Relaxed structures: SrGaAl

One point defect at a time was put into SrGaAl: Sr vacancy; Al interstitial. The perfect cell has 24 atoms. Its lattice was held, and the atoms relaxed.

A neutral Sr vacancy in SrGaAl (P-6m2), 24-atom cell, relaxed in PBEsol (VASP):
{"group": "P-6m2", "cell": {"a": 8.734, "c": 9.441}, "sites": [["Al", "2i", "2/3", "1/3", 0.253], ["Al", "6n", 0.1642, 0.3285, 0.2395], ["Ga", "2h", "1/3", "2/3", 0.2429], ["Ga", "6n", 0.335, 0.1675, 0.26], ["Sr", "1b", 0, 0, 0.5], ["Sr", "3j", 0.5031, 0.0063, 0], ["Sr", "3k", 0.0054, 0.5027, 0.5]]}

A neutral Al interstitial in SrGaAl (P-6m2), 24-atom cell, relaxed in PBEsol (VASP) (doubtful):
{"group": "P3m1", "cell": {"a": 8.734, "c": 9.441}, "sites": [["Al", "1a", 0, 0, 0.4129], ["Al", "1b", "1/3", "2/3", 0.2369], ["Al", "1b", "1/3", "2/3", 0.759], ["Al", "3d", 0.3198, 0.1599, 0.2595], ["Al", "3d", 0.3357, 0.1678, 0.7406], ["Ga", "1a", 0, 0, 0.1474], ["Ga", "1a", 0, 0, 0.7107], ["Ga", "3d", 0.0004, 0.5002, 0.2482], ["Ga", "3d", 0.5015, 0.0031, 0.7519], ["Sr", "1c", "2/3", "1/3", 0.0061], ["Sr", "1c", "2/3", "1/3", 0.4895], ["Sr", "3d", 0.1733, 0.3467, 0.9889], ["Sr", "3d", 0.1868, 0.3737, 0.5068]]}
